Computed properties of TaNb7Mo4 (I4/mmm)

This crystal was derived from Ta2Mo (P4/mmm) by replacing 87.5% of the Ta by Nb in an ordered pattern.

The DFT code relaxed the cell in r2SCAN, with the DFT code's soft PAW datasets, plane waves to 500 eV, Gaussian smearing of 0.1 eV. A copy was also relaxed with the hybrid HSE03, PBEsol and the machine-learned potential SevenNet-l3i5.

Computing times, on virtual CPUs of a shared AMD EPYC server
Method | k-points | One run
r2SCAN | 7×7×7 | 97 s on 1 CPU
PBEsol | 7×7×7 | 59 s on 1 CPU
HSE03 | 7×7×7 | 53 s on 16 CPUs
SevenNet-l3i5 | n/a | under 1 s on 1 CPU
One run is the wall time to compute the 12-atom cell from scratch, at fixed geometry with those k-points, plus any analysis of its bands, orbitals and charges, which differs between methods.

HSE03 tends to make a metal's bands too wide and its moments too large, so a GGA is often nearer to measurement. HSE03 is the screened hybrid HSE with about the range that was first printed for it, which is shorter than HSE06's. The density of states is a broadened average over interpolated bands, and can be 20% or more from the value at the Fermi level itself.

The crystal is tetragonal (I4/mmm). Its primitive cell in POSCAR format:
TaNb7Mo4
1.0
-3.2344 3.2344 0
-3.2344 -3.2344 0
3.2344 0 9.8118
Mo Nb Ta
4 7 1
Direct
0.0823 0.5823 0.1646
0.583 0.083 0.1661
0.4177 0.9177 0.8354
0.917 0.417 0.8339
0 0 0
0.5 0.5 0
0.25 0.75 0.5
0.1623 0.1623 0.3246
0.6623 0.6623 0.3246
0.3377 0.3377 0.6754
0.8377 0.8377 0.6754
0.75 0.25 0.5

At 0 K, r2SCAN finds no imaginary vibration at the zone centre. Its r2SCAN energy of mixing from Ta2Mo and Nb2Mo in the P4/mmm structure is +5 meV/atom.

Property | r2SCAN | HSE03 | PBEsol | SevenNet-l3i5
Formation energy (eV/atom) | −0.093 | n/a | −0.091 | −0.092
Volume per atom (Å³) | 17.11 | 16.94 | 16.69 | 17.45
Bulk modulus (GPa) | n/a | n/a | 214 | 198
Density of states within 0.4 eV of E_F (states/eV per atom) | 0.93 | 0.84 | 0.93 | n/a

It has no band gap in r2SCAN, and the states at the Fermi level are mainly Nb d and Mo d. It has none in HSE03 either.